Crystal record: Na2VAlO4 (C2/m)

The starting structure is that of LiAlO2 (R-3m), with half of the Al replaced by V and Li replaced by Na in one ordered arrangement.

Method
We optimised the atoms and lattice with plane-wave PBE, keeping the symmetry. We then ran r2SCAN on the result.

Computing times, on virtual CPUs of a shared Intel Xeon (Granite Rapids) server
Method | k-points | One run
PBE | 13×13×7 | 78 s on 8 CPUs
r2SCAN | 13×13×7 | 4 min on 4 CPUs
HSE03 | 7×7×4 | 11 min on 6 CPUs
One run is the wall time to compute the 8-atom cell from scratch, at fixed geometry with those k-points, plus any analysis of its bands, orbitals and charges, which differs between methods.

The density of states is a broadened average over interpolated bands, and can be 20% or more from the value at the Fermi level itself. The spins were started parallel.

Structure
The crystal is monoclinic, C2/m (No. 12), with a = 10.895 Å, b = 2.915 Å, c = 5.217 Å, β = 99.3°. Its sites are O 4i (0.0984, 0, 0.855), 4i (0.5955, 0, 0.379); Na 4i (0.2473, 0, 0.252); Al 2c (0, 0, 1/2); V 2b (0, 1/2, 0).

Properties
Property | PBE | r2SCAN
Band gap (eV) | 0.00 | 0.36
Formation energy (eV/atom) | −2.259 | n/a
Spin moment per atom (μB) | 0.25 | 0.25
Volume per atom (Å³) | 10.22 | n/a
Density of states within 0.4 eV of E_F (states/eV per atom) | 0.28 | n/a

It has no band gap in PBE, and the states at the Fermi level are mainly V d.

Stability
In PBE an antiparallel order lies 5 meV per V atom lower.